Relaxed structures: CaO2

Hydrostatic pressure was applied to CaO2. The atoms and the lattice relaxed at each pressure.

CaO2 (I4/mmm), unstable to distortion according to a learned potential, relaxed in HSE06 (VASP):
{"group": "I4/mmm", "cell": {"a": 3.279, "c": 6.848}, "sites": [["Ca", "2a", 0, 0, 0], ["O", "4e", 0, 0, 0.3917]]}

CaO2 (I4/mmm), unstable to distortion according to a learned potential, relaxed in PBEsol (Quantum ESPRESSO):
{"group": "I4/mmm", "cell": {"a": 3.243, "c": 6.746}, "sites": [["Ca", "2a", 0, 0, 0], ["O", "4e", 0, 0, 0.3897]]}

CaO2 (I4/mmm), unstable to distortion according to a learned potential, relaxed in r2SCAN (VASP):
{"group": "I4/mmm", "cell": {"a": 3.282, "c": 6.718}, "sites": [["Ca", "2a", 0, 0, 0], ["O", "4e", 0, 0, 0.3879]]}

CaO2 (I4/mmm), unstable to distortion according to a learned potential, relaxed in LDA (GPAW):
{"group": "I4/mmm", "cell": {"a": 3.225, "c": 6.485}, "sites": [["Ca", "2a", 0, 0, 0], ["O", "4e", 0, 0, 0.3868]]}

CaO2 (I4/mmm), unstable to distortion according to a learned potential, relaxed in AM05 (SIESTA):
{"group": "I4/mmm", "cell": {"a": 3.262, "c": 6.959}, "sites": [["Ca", "2a", 0, 0, 0], ["O", "4e", 0, 0, 0.3918]]}

CaO2 (I4/mmm), at 4 GPa, relaxed in HSE06 (VASP):
{"group": "I4/mmm", "cell": {"a": 3.257, "c": 6.578}, "sites": [["Ca", "2a", 0, 0, 0], ["O", "4e", 0, 0, 0.3879]]}

CaO2 (I4/mmm), at 4 GPa, relaxed in PBEsol (Quantum ESPRESSO):
{"group": "I4/mmm", "cell": {"a": 3.22, "c": 6.512}, "sites": [["Ca", "2a", 0, 0, 0], ["O", "4e", 0, 0, 0.3865]]}

CaO2 (I4/mmm), at 4 GPa, relaxed in r2SCAN (VASP):
{"group": "I4/mmm", "cell": {"a": 3.256, "c": 6.534}, "sites": [["Ca", "2a", 0, 0, 0], ["O", "4e", 0, 0, 0.3854]]}

CaO2 (I4/mmm), at 4 GPa, relaxed in LDA (GPAW):
{"group": "I4/mmm", "cell": {"a": 3.199, "c": 6.345}, "sites": [["Ca", "2a", 0, 0, 0], ["O", "4e", 0, 0, 0.3848]]}

CaO2 (I4/mmm), at 4 GPa, relaxed in AM05 (SIESTA):
{"group": "I4/mmm", "cell": {"a": 3.239, "c": 6.628}, "sites": [["Ca", "2a", 0, 0, 0], ["O", "4e", 0, 0, 0.3872]]}

CaO2 (I4/mmm), at 8 GPa, relaxed in HSE06 (VASP):
{"group": "I4/mmm", "cell": {"a": 3.233, "c": 6.434}, "sites": [["Ca", "2a", 0, 0, 0], ["O", "4e", 0, 0, 0.3859]]}

CaO2 (I4/mmm), at 8 GPa, relaxed in PBEsol (Quantum ESPRESSO):
{"group": "I4/mmm", "cell": {"a": 3.195, "c": 6.378}, "sites": [["Ca", "2a", 0, 0, 0], ["O", "4e", 0, 0, 0.3846]]}

CaO2 (I4/mmm), at 8 GPa, relaxed in r2SCAN (VASP):
{"group": "I4/mmm", "cell": {"a": 3.23, "c": 6.419}, "sites": [["Ca", "2a", 0, 0, 0], ["O", "4e", 0, 0, 0.3839]]}

CaO2 (I4/mmm), at 8 GPa, relaxed in LDA (GPAW):
{"group": "I4/mmm", "cell": {"a": 3.175, "c": 6.248}, "sites": [["Ca", "2a", 0, 0, 0], ["O", "4e", 0, 0, 0.3835]]}

CaO2 (I4/mmm), at 8 GPa, relaxed in AM05 (SIESTA):
{"group": "I4/mmm", "cell": {"a": 3.214, "c": 6.461}, "sites": [["Ca", "2a", 0, 0, 0], ["O", "4e", 0, 0, 0.3849]]}

CaO2 (I4/mmm), at 12 GPa, relaxed in HSE06 (VASP):
{"group": "I4/mmm", "cell": {"a": 3.209, "c": 6.332}, "sites": [["Ca", "2a", 0, 0, 0], ["O", "4e", 0, 0, 0.3845]]}

CaO2 (I4/mmm), at 12 GPa, relaxed in PBEsol (Quantum ESPRESSO):
{"group": "I4/mmm", "cell": {"a": 3.171, "c": 6.282}, "sites": [["Ca", "2a", 0, 0, 0], ["O", "4e", 0, 0, 0.3833]]}

CaO2 (I4/mmm), at 12 GPa, relaxed in r2SCAN (VASP):
{"group": "I4/mmm", "cell": {"a": 3.205, "c": 6.331}, "sites": [["Ca", "2a", 0, 0, 0], ["O", "4e", 0, 0, 0.3827]]}

CaO2 (I4/mmm), at 12 GPa, relaxed in LDA (GPAW):
{"group": "I4/mmm", "cell": {"a": 3.152, "c": 6.173}, "sites": [["Ca", "2a", 0, 0, 0], ["O", "4e", 0, 0, 0.3825]]}

CaO2 (I4/mmm), at 12 GPa, relaxed in AM05 (SIESTA):
{"group": "I4/mmm", "cell": {"a": 3.189, "c": 6.348}, "sites": [["Ca", "2a", 0, 0, 0], ["O", "4e", 0, 0, 0.3834]]}
